Crystal record: Mg2PtPd (Cmmm)

The starting structure is a calculated one from the Open Quantum Materials Database.

How was it computed?
The geometry is from r2SCAN (our DFT code, 500 eV cutoff) under symmetry constraints. Values from the hybrid HSE06 (our DFT code) follow a separate relaxation.

Computing times, on virtual CPUs of a shared AMD EPYC server
Method | k-points | One run
r2SCAN (our DFT code) | 8×8×12 | 50 s on 1 CPU
r2SCAN (VASP) | 8×8×12 | not given
TM (VASP) | 8×8×12 | not given
r2SCAN+SOC (our DFT code) | 8×8×12 | 1.8 min on 1 CPU
HSE06 (our DFT code) | 7×7×10 | 46 s on 4 CPUs
RPA@r2SCAN (VASP) | n/a | not given
One run is the wall time to compute the 4-atom cell from scratch, at fixed geometry with those k-points, plus any analysis of its bands, orbitals and charges, which differs between methods. The RPA's time for a cell covers about twenty starts of its program, on the primitive cell and several k-meshes, which count as one run.

The plasma energy is the unscreened one, from the bands' slopes on the Fermi surface, which was sampled on a fine grid of its own, and not on the k-mesh. It is not the plasmon's energy, which is shifted by transitions between bands. Among metals that have been measured, Drude fits to optical data mostly come within 10% of such values for simple and noble metals. They are up to about 40% lower for transition metals and their compounds, and lower still for strongly correlated ones. The mean over directions is a root mean square. Spin-orbit coupling can matter with Pt: in tests on metals with 5d elements, it lowered the plasma energy by 5% typically and 17% at most. The product ρλ of resistivity and mean free path follows from the Fermi surface alone, which was sampled on a fine grid of its own, and not on the k-mesh. It assumes one mean free path λ for all electrons, and gives neither ρ nor λ by itself. The smaller it is, the less resistivity a thin film's or wire's surfaces add. As a guide to real films it is rough: among metals that have been measured, fits to resistivity against thickness match it for some, and are larger for most, at times tenfold. The mean over directions is a harmonic one. Spin-orbit coupling can matter with Pt: in tests on W and Pt, it raised ρλ by 10 to 25%. HSE06 tends to make a metal's bands too wide and its moments too large, so a GGA is often nearer to measurement.

Where are the atoms?
data_Mg2PtPd
_symmetry_space_group_name_H-M 'Cmmm'
_symmetry_Int_Tables_number 65
_cell_length_a 6.043
_cell_length_b 6.843
_cell_length_c 3.003
_cell_angle_alpha 90
_cell_angle_beta 90
_cell_angle_gamma 90
loop_
_atom_site_label
_atom_site_fract_x
_atom_site_fract_y
_atom_site_fract_z
Mg1 0.25 0.25 0
Pd1 0 0.5 0.5
Pt1 0 0 0.5

What does the calculation predict?
Method | Formation energy (eV/atom) | Volume per atom (Å³) | Drude plasma energy (mean over directions), in eV | Resistivity times mean free path, ρλ (mean over directions), in 10⁻¹⁶ Ω m²
r2SCAN | −0.826 | 15.52 | 6.75 | 13.0
HSE06 | −0.936 | 15.60 | n/a | n/a

It has no band gap in r2SCAN. It has none in HSE06 either. The force field EAM has no result, as it relaxes the crystal to another structure.

What is known of its stability?
At 0 K, PBEsol in our DFT code finds no imaginary vibration in a supercell of 144 atoms. The RPA's numerical error is about 5 meV per atom in a crystal with a clear gap and 15 in one without, or at times three times that, so it doesn't resolve smaller differences. In RPA@r2SCAN (VASP), at the r2SCAN geometry, this crystal's formation energy from the elements is −0.818 eV/atom.